Relaxed structures: La2AlRuO6

Hydrostatic pressure was applied to La2AlRuO6. The atoms and the lattice relaxed at each pressure.

La2AlRuO6 (P4/mmm), unstable to distortion according to a learned potential, relaxed in LAK (VASP):
{"group": "P4/mmm", "cell": {"a": 3.924, "c": 7.815}, "sites": [["Al", "1c", 0.5, 0.5, 0], ["La", "2g", 0, 0, 0.2447], ["O", "2e", 0, 0.5, 0.5], ["O", "2f", 0, 0.5, 0], ["O", "2h", 0.5, 0.5, 0.2356], ["Ru", "1d", 0.5, 0.5, 0.5]]}

La2AlRuO6 (P4/mmm), at 1.5 GPa, relaxed in LDA (VASP):
{"group": "P4/mmm", "cell": {"a": 3.816, "c": 7.616}, "sites": [["Al", "1c", 0.5, 0.5, 0], ["La", "2g", 0, 0, 0.2469], ["O", "2e", 0, 0.5, 0.5], ["O", "2f", 0, 0.5, 0], ["O", "2h", 0.5, 0.5, 0.2394], ["Ru", "1d", 0.5, 0.5, 0.5]]}

La2AlRuO6 (P4/mmm), at 3 GPa, relaxed in LDA (VASP):
{"group": "P4/mmm", "cell": {"a": 3.808, "c": 7.6}, "sites": [["Al", "1c", 0.5, 0.5, 0], ["La", "2g", 0, 0, 0.2469], ["O", "2e", 0, 0.5, 0.5], ["O", "2f", 0, 0.5, 0], ["O", "2h", 0.5, 0.5, 0.2394], ["Ru", "1d", 0.5, 0.5, 0.5]]}

La2AlRuO6 (P4/mmm), at 6 GPa, relaxed in LDA (VASP):
{"group": "P4/mmm", "cell": {"a": 3.793, "c": 7.568}, "sites": [["Al", "1c", 0.5, 0.5, 0], ["La", "2g", 0, 0, 0.2469], ["O", "2e", 0, 0.5, 0.5], ["O", "2f", 0, 0.5, 0], ["O", "2h", 0.5, 0.5, 0.2393], ["Ru", "1d", 0.5, 0.5, 0.5]]}

La2AlRuO6 (P4/mmm), at 6 GPa, relaxed in LAK (VASP):
{"group": "P4/mmm", "cell": {"a": 3.887, "c": 7.739}, "sites": [["Al", "1c", 0.5, 0.5, 0], ["La", "2g", 0, 0, 0.245], ["O", "2e", 0, 0.5, 0.5], ["O", "2f", 0, 0.5, 0], ["O", "2h", 0.5, 0.5, 0.2357], ["Ru", "1d", 0.5, 0.5, 0.5]]}
